Relaxed structures: Zn2OS

In Zn2OS, one O atom in 10 was replaced by Cl or Se. All runs used one cell of 40 atoms, in which the atoms and the lattice relaxed.

Zn2OS (I-42d), relaxed in r2SCAN+D3(BJ):
{"group": "I-42d", "cell": {"a": 4.936, "c": 9.865}, "sites": [["O", "4a", 0, 0, 0], ["S", "4b", 0, 0, 0.5], ["Zn", "8d", 0.1941, 0.25, 0.125]]}

Cl substituting for O in Zn2OS (I-42d), 1 in 10, relaxed in r2SCAN:
{"group": "I-4", "cell": {"a": 11.209, "c": 10.085}, "sites": [["Cl", "2d", 0, 0.5, 0.75], ["O", "2b", 0, 0, 0.5], ["O", "8g", 0.1012, 0.1995, 0.2488], ["O", "8g", 0.1034, 0.7054, 0.0086], ["S", "2a", 0, 0, 0], ["S", "2c", 0, 0.5, 0.25], ["S", "8g", 0.0952, 0.1963, 0.7503], ["S", "8g", 0.1047, 0.7026, 0.493], ["Zn", "8g", 0.0244, 0.8638, 0.3724], ["Zn", "8g", 0.037, 0.3271, 0.1281], ["Zn", "8g", 0.0704, 0.3422, 0.595], ["Zn", "8g", 0.0752, 0.8398, 0.879], ["Zn", "8g", 0.2324, 0.2573, 0.3659]]}

Cl substituting for O in Zn2OS (I-42d), 1 in 10, relaxed in PBEsol:
{"group": "I-4", "cell": {"a": 11.167, "c": 10.033}, "sites": [["Cl", "2d", 0, 0.5, 0.75], ["O", "2b", 0, 0, 0.5], ["O", "8g", 0.1011, 0.1995, 0.249], ["O", "8g", 0.1033, 0.7055, 0.0085], ["S", "2a", 0, 0, 0], ["S", "2c", 0, 0.5, 0.25], ["S", "8g", 0.0952, 0.1963, 0.7505], ["S", "8g", 0.1049, 0.7025, 0.4927], ["Zn", "8g", 0.0251, 0.8635, 0.3725], ["Zn", "8g", 0.0372, 0.3276, 0.1281], ["Zn", "8g", 0.07, 0.3424, 0.5954], ["Zn", "8g", 0.0747, 0.8401, 0.8788], ["Zn", "8g", 0.2328, 0.2569, 0.3662]]}

Cl substituting for O in Zn2OS (I-42d), 1 in 10, relaxed in r2SCAN+D3(BJ):
{"group": "I-4", "cell": {"a": 11.155, "c": 10.047}, "sites": [["Cl", "2d", 0, 0.5, 0.75], ["O", "2b", 0, 0, 0.5], ["O", "8g", 0.1011, 0.1996, 0.2489], ["O", "8g", 0.1033, 0.7054, 0.0086], ["S", "2a", 0, 0, 0], ["S", "2c", 0, 0.5, 0.25], ["S", "8g", 0.095, 0.1963, 0.7505], ["S", "8g", 0.105, 0.7027, 0.4929], ["Zn", "8g", 0.0243, 0.8638, 0.3724], ["Zn", "8g", 0.0369, 0.3271, 0.1281], ["Zn", "8g", 0.0701, 0.3424, 0.5952], ["Zn", "8g", 0.0753, 0.8398, 0.879], ["Zn", "8g", 0.2324, 0.2575, 0.3659]]}

Se substituting for O in Zn2OS (I-42d), 1 in 10, relaxed in r2SCAN:
{"group": "I-4", "cell": {"a": 11.209, "c": 10.014}, "sites": [["O", "2b", 0, 0, 0.5], ["O", "8g", 0.1037, 0.2003, 0.2474], ["O", "8g", 0.1041, 0.7057, 0.0106], ["S", "2a", 0, 0, 0], ["S", "2c", 0, 0.5, 0.25], ["S", "8g", 0.0949, 0.1924, 0.7492], ["S", "8g", 0.1036, 0.7053, 0.4921], ["Se", "2d", 0, 0.5, 0.75], ["Zn", "8g", 0.0217, 0.8636, 0.3713], ["Zn", "8g", 0.0385, 0.3283, 0.1261], ["Zn", "8g", 0.069, 0.349, 0.6018], ["Zn", "8g", 0.0739, 0.8382, 0.8796], ["Zn", "8g", 0.2351, 0.2572, 0.366]]}

Se substituting for O in Zn2OS (I-42d), 1 in 10, relaxed in PBEsol:
{"group": "I-4", "cell": {"a": 11.168, "c": 9.966}, "sites": [["O", "2b", 0, 0, 0.5], ["O", "8g", 0.1037, 0.2003, 0.2474], ["O", "8g", 0.1041, 0.706, 0.0109], ["S", "2a", 0, 0, 0], ["S", "2c", 0, 0.5, 0.25], ["S", "8g", 0.0946, 0.1926, 0.7489], ["S", "8g", 0.1036, 0.7051, 0.4919], ["Se", "2d", 0, 0.5, 0.75], ["Zn", "8g", 0.0221, 0.8634, 0.3713], ["Zn", "8g", 0.0387, 0.3288, 0.1262], ["Zn", "8g", 0.069, 0.3489, 0.6016], ["Zn", "8g", 0.0735, 0.8384, 0.8797], ["Zn", "8g", 0.2359, 0.2566, 0.3658]]}

Se substituting for O in Zn2OS (I-42d), 1 in 10, relaxed in r2SCAN+D3(BJ):
{"group": "I-4", "cell": {"a": 11.156, "c": 9.974}, "sites": [["O", "2b", 0, 0, 0.5], ["O", "8g", 0.1038, 0.2004, 0.2474], ["O", "8g", 0.1041, 0.7057, 0.0107], ["S", "2a", 0, 0, 0], ["S", "2c", 0, 0.5, 0.25], ["S", "8g", 0.0945, 0.1922, 0.7492], ["S", "8g", 0.1038, 0.7054, 0.4919], ["Se", "2d", 0, 0.5, 0.75], ["Zn", "8g", 0.0214, 0.8637, 0.3713], ["Zn", "8g", 0.0384, 0.3283, 0.1261], ["Zn", "8g", 0.0689, 0.3488, 0.6017], ["Zn", "8g", 0.0741, 0.8381, 0.8798], ["Zn", "8g", 0.2354, 0.2572, 0.3658]]}

Se substituting for O in Zn2OS (I-42d), 1 in 10, relaxed in HSE06:
{"group": "I-4", "cell": {"a": 11.288, "c": 10.029}, "sites": [["O", "2b", 0, 0, 0.5], ["O", "8g", 0.1036, 0.2, 0.2476], ["O", "8g", 0.1042, 0.7057, 0.0106], ["S", "2a", 0, 0, 0], ["S", "2c", 0, 0.5, 0.25], ["S", "8g", 0.095, 0.1928, 0.749], ["S", "8g", 0.1036, 0.7051, 0.4918], ["Se", "2d", 0, 0.5, 0.75], ["Zn", "8g", 0.0219, 0.8638, 0.3714], ["Zn", "8g", 0.0382, 0.3279, 0.1265], ["Zn", "8g", 0.069, 0.3495, 0.6013], ["Zn", "8g", 0.0739, 0.8382, 0.8795], ["Zn", "8g", 0.2348, 0.2573, 0.366]]}
